Relaxed structures: Ru2FeSn

In Ru2FeSn, every Sn atom was replaced by Si or Bi. Each began in the structure of Ru2FeSn, and the atoms and the lattice relaxed within its symmetry.

Ru2FeSn (Fm-3m), spin-polarized, relaxed in PBE (VASP) (doubtful):
{"group": "Fm-3m", "cell": {"a": 6.226}, "sites": [["Fe", "4a", 0, 0, 0], ["Ru", "8c", 0.25, 0.25, 0.25], ["Sn", "4b", 0, 0, 0.5]]}

Ru2FeSn (Fm-3m), spin-polarized, relaxed in BLYP (Quantum ESPRESSO):
{"group": "Fm-3m", "cell": {"a": 6.336}, "sites": [["Fe", "4a", 0, 0, 0], ["Ru", "8c", 0.25, 0.25, 0.25], ["Sn", "4b", 0, 0, 0.5]]}

Ru2FeSn (Fm-3m), spin-polarized, relaxed in r2SCAN (VASP):
{"group": "Fm-3m", "cell": {"a": 6.19}, "sites": [["Fe", "4a", 0, 0, 0], ["Ru", "8c", 0.25, 0.25, 0.25], ["Sn", "4b", 0, 0, 0.5]]}

Ru2FeSi (Fm-3m), spin-polarized, relaxed in BLYP (Quantum ESPRESSO):
{"group": "Fm-3m", "cell": {"a": 6.004}, "sites": [["Fe", "4a", 0, 0, 0], ["Ru", "8c", 0.25, 0.25, 0.25], ["Si", "4b", 0, 0, 0.5]]}

Ru2FeSi (Fm-3m), spin-polarized, relaxed in r2SCAN (VASP):
{"group": "Fm-3m", "cell": {"a": 5.876}, "sites": [["Fe", "4a", 0, 0, 0], ["Ru", "8c", 0.25, 0.25, 0.25], ["Si", "4b", 0, 0, 0.5]]}

Ru2FeBi (Fm-3m), spin-polarized, relaxed in BLYP (Quantum ESPRESSO):
{"group": "Fm-3m", "cell": {"a": 6.495}, "sites": [["Bi", "4b", 0, 0, 0.5], ["Fe", "4a", 0, 0, 0], ["Ru", "8c", 0.25, 0.25, 0.25]]}

Ru2FeBi (Fm-3m), spin-polarized, relaxed in r2SCAN (VASP):
{"group": "Fm-3m", "cell": {"a": 6.326}, "sites": [["Bi", "4b", 0, 0, 0.5], ["Fe", "4a", 0, 0, 0], ["Ru", "8c", 0.25, 0.25, 0.25]]}

Ru2FeBi (Fm-3m), held on the lattice of Ru2FeSn, spin-polarized, relaxed in PBE (VASP) (doubtful):
{"group": "Fm-3m", "cell": {"a": 6.226}, "sites": [["Bi", "4b", 0, 0, 0.5], ["Fe", "4a", 0, 0, 0], ["Ru", "8c", 0.25, 0.25, 0.25]]}

Ru2FeBi (Fm-3m), held on the lattice of Ru2FeSn, spin-polarized, relaxed in BLYP (Quantum ESPRESSO):
{"group": "Fm-3m", "cell": {"a": 6.336}, "sites": [["Bi", "4b", 0, 0, 0.5], ["Fe", "4a", 0, 0, 0], ["Ru", "8c", 0.25, 0.25, 0.25]]}

Ru2FeBi (Fm-3m), held on the lattice of Ru2FeSn, spin-polarized, relaxed in r2SCAN (VASP):
{"group": "Fm-3m", "cell": {"a": 6.19}, "sites": [["Bi", "4b", 0, 0, 0.5], ["Fe", "4a", 0, 0, 0], ["Ru", "8c", 0.25, 0.25, 0.25]]}
